Relaxed structures: Ba2ZrPbO6

In Ba2ZrPbO6, every Ba atom was replaced by Ca or Sr. Each began in the structure of Ba2ZrPbO6, and the atoms and the lattice relaxed within its symmetry.

Ba2ZrPbO6 (P4/mmm), relaxed in LDA (VASP):
{"group": "P4/mmm", "cell": {"a": 5.93, "c": 4.214}, "sites": [["Ba", "2e", 0, 0.5, 0.5], ["O", "1b", 0, 0, 0.5], ["O", "1d", 0.5, 0.5, 0.5], ["O", "4j", 0.2451, 0.2451, 0], ["Pb", "1c", 0.5, 0.5, 0], ["Zr", "1a", 0, 0, 0]]}

Ca2ZrPbO6 (P4/mmm), unstable to distortion according to a learned potential, relaxed in LDA (VASP):
{"group": "P4/mmm", "cell": {"a": 5.801, "c": 4.125}, "sites": [["Ca", "2e", 0, 0.5, 0.5], ["O", "1b", 0, 0, 0.5], ["O", "1d", 0.5, 0.5, 0.5], ["O", "4j", 0.2463, 0.2463, 0], ["Pb", "1c", 0.5, 0.5, 0], ["Zr", "1a", 0, 0, 0]]}

Sr2ZrPbO6 (P4/mmm), held on the lattice of Ba2ZrPbO6, relaxed in LDA (VASP):
{"group": "P4/mmm", "cell": {"a": 5.93, "c": 4.214}, "sites": [["O", "1b", 0, 0, 0.5], ["O", "1d", 0.5, 0.5, 0.5], ["O", "4j", 0.2454, 0.2454, 0], ["Pb", "1c", 0.5, 0.5, 0], ["Sr", "2e", 0, 0.5, 0.5], ["Zr", "1a", 0, 0, 0]]}
